Relaxed structures: MgMn3F8

One point defect at a time was put into MgMn3F8: F vacancy (site 3 of 3); O interstitial. The perfect cell has 24 atoms. Its lattice was held, and the atoms relaxed.

MgMn3F8 (Immm), spin-polarized, relaxed in LDA (CP2K):
{"group": "Immm", "cell": {"a": 6.411, "b": 6.674, "c": 6.679}, "sites": [["F", "4i", 0, 0, 0.3019], ["F", "4j", 0, 0.5, 0.2021], ["F", "8n", 0.24, 0.3075, 0.5], ["Mg", "2b", 0, 0.5, 0.5], ["Mn", "2a", 0, 0, 0], ["Mn", "4f", 0.2495, 0.5, 0]]}

A neutral O interstitial in MgMn3F8 (Immm), 24-atom cell, spin-polarized, relaxed in PBE (VASP):
25
Lattice="0 0 -6.5345 -4.8754 4.8754 0 4.8775 4.8775 0" pbc="T T T"
Mn 2.424 7.197 -4.953
Mn 2.282 2.414 -4.895
F 3.874 5.598 -4.896
F -1.045 5.695 -4.878
F 0.873 8.705 -4.926
F 0.84 4.042 -4.812
F 1.166 1.549 -3.445
F -1.441 3.118 -3.39
Mn -0.244 4.882 -3.313
F 1.327 6.359 -3.304
Mg -0.008 9.697 -3.333
F -1.501 8.168 -3.22
O -1.59 5.476 -2.328
F 0.646 4.152 -1.781
F 3.917 5.714 -1.782
F 0.91 8.763 -1.779
Mn 2.436 7.255 -1.676
Mn -2.016 7.005 -1.57
F -0.417 6.708 -0.545
F 2.817 3.575 -0.188
F -3.377 6.253 -0.112
Mn -0.096 9.642 -0.091
F -1.397 3.415 -0.023
Mg 0.077 4.864 0
F 1.799 6.069 -0.002
